Mg2Hf2SnO8 (C2/m)

This crystal was built from Mg2Ge3O8 (C2/m) by replacing 33.3% of the Ge by Sn in an ordered pattern, then replacing Ge by Hf.

Structure relaxed by HSE06 in the program VASP. Also run on that structure: G0W0@r2SCAN (VASP). Relaxed separately: r2SCAN (VASP).

Computing times, on virtual CPUs of a shared Intel Xeon server
Method | k-points | One run
HSE06 (VASP) | 3×3×3 | 8 min on 16 CPUs
r2SCAN (VASP) | 5×5×5 | 3.9 min on 2 CPUs
OFR2 (VASP) | 5×5×5 | 4.4 min on 1 CPU
mBJ (VASP) | 5×5×5 | 8.4 min on 1 CPU
B3LYP (VASP) | 3×3×3 | 4.8 min on 16 CPUs
G0W0@r2SCAN (VASP) | 3×3×3 | 53 min on 16 CPUs
evGW0@r2SCAN (VASP) | 3×3×3 | 22 min on 16 CPUs
G0W0+BSE (VASP) | 4×4×5 | 14 min on 16 CPUs
One run is the wall time to compute the 13-atom cell from scratch, at fixed geometry with those k-points, plus any analysis of its bands, orbitals and charges, which differs between methods. Semilocal runs correct the energies, forces and stresses of HSE06 (VASP) for a coarse k-mesh, and a single run's time leaves them out. The time of a method with +BSE in its name includes its semilocal bands and screening, but not the run whose gap it borrows.

The cell's proportions changed by 24% as it relaxed. The G0W0@r2SCAN gap is rough, as its basis and k-mesh aren't fully converged. The HSE06 k-mesh is coarse, which can put its gap about 0.05 eV off.

Property | HSE06 | G0W0@r2SCAN | r2SCAN
Band gap (eV) | 5.41 | 5.90 | 4.36
Formation energy (eV/atom) | −2.878 | n/a | −3.039
Volume per atom (Å³) | 12.57 | n/a | 12.55
Harmonic-mean electron mass (m_e) | 0.437 | n/a | 0.456

In HSE06 the gap is indirect. The self-consistent evGW0@r2SCAN in the program VASP gives a band gap of 5.98 eV. mBJ in the program VASP disagrees on the harmonic-mean electron mass, giving 0.627 m_e. Excitons were added by the Bethe-Salpeter equation (G0W0+BSE, in VASP), on PBEsol bands moved rigidly to the gap of G0W0@r2SCAN. The equation's k-mesh and limited bands can put its refractive index 5% off, or 10% near the absorption edge. Too narrow a borrowed gap puts the excitons too low by as much, and an index too high. In G0W0+BSE, the mean refractive index at 589 nm is 1.96.

At 0 K, the machine-learned potential SevenNet-0 finds no imaginary vibration in a supercell of 26 atoms.

The crystal is monoclinic (C2/m). Its primitive cell in POSCAR format:
Mg2Hf2SnO8
1.0
4.9905 -3.0986 0.0766
4.9905 3.0986 0.0766
-0.984 0 5.2702
O Mg Sn Hf
8 2 1 2
Direct
0.1029 0.1029 0.3607
0.8971 0.8971 0.6393
0.3974 0.3974 0.6358
0.6026 0.6026 0.3642
0.8991 0.3487 0.8608
0.1009 0.6513 0.1392
0.6513 0.1009 0.1392
0.3487 0.8991 0.8608
0.2947 0.2947 0.9255
0.7053 0.7053 0.0745
0 0 0
0.7418 0.2582 0.5
0.2582 0.7418 0.5